In4Al3N2Sb5 (R3m)

In4Al3N2Sb5 was built from In4Al3As2Sb5 (R3m; itself made from InSb by substitution) by replacing As by N.

How was it computed?
Our DFT code relaxed the cell in r2SCAN, with our DFT code's soft PAW datasets, plane waves to 500 eV, Gaussian smearing of 0.1 eV. A copy was also relaxed with the hybrid HSE06 (our DFT code) and PBEsol (our DFT code).

Computing times, on virtual CPUs of a shared AMD EPYC server
Method | k-points | One run
r2SCAN (our DFT code) | 8×8×8 | 2.3 min on 2 CPUs
PBEsol (our DFT code) | 8×8×8 | 3 min on 1 CPU
TASK (VASP) | 8×8×8 | not given
HSE06 (our DFT code) | 8×8×8 | 1.9 min on 16 CPUs
One run is the wall time to compute the 14-atom cell from scratch, at fixed geometry with those k-points, plus any analysis of its bands, orbitals and charges, which differs between methods.

A machine-learned potential finds that this structure, once disturbed, distorts and gains at least 179 meV per atom. HSE06 tends to make a metal's bands too wide and its moments too large, so a GGA is often nearer to measurement. The density of states is a broadened average over interpolated bands, and can be 20% or more from the value at the Fermi level itself.

Where are the atoms?
The crystal is trigonal (R3m). Its primitive cell in fractional coordinates:
a, b, c = 4.19, 4.19, 24.665 Å; α, β, γ = 94.87°, 90°, 60°
Al 0.8512 0.2977 0.4465
Al 0.134 0.7319 0.5979
Al 0.4369 0.1262 0.6893
N 0.9656 0.0688 0.1033
N 0.1088 0.7824 0.6736
In 0.9946 0.0107 0.0161
In 0.2925 0.415 0.1225
In 0.5693 0.8614 0.2922
In 0.717 0.566 0.8491
Sb 0.2535 0.493 0.2394
Sb 0.5313 0.9373 0.406
Sb 0.8153 0.3695 0.5542
Sb 0.4007 0.1985 0.7978
Sb 0.6793 0.6415 0.9622

What does the calculation predict?
Formation energy (eV/atom): r2SCAN gives 0.054, HSE06 gives 0.111, PBEsol gives 0.154
Volume per atom (Å³): r2SCAN gives 26.65, HSE06 gives 26.49, PBEsol gives 26.16
Density of states within 0.4 eV of E_F (states/eV per atom): r2SCAN gives 0.18, HSE06 gives 0.13, PBEsol gives 0.24
Highest phonon at Γ (cm⁻¹): r2SCAN gives 689, PBEsol gives 672

It has no band gap in r2SCAN. It has none in HSE06 either.

What is known of its stability?
At 0 K, r2SCAN finds it unstable, with imaginary vibration at the zone centre (down to 181i cm⁻¹). In r2SCAN it is unstable against its elements.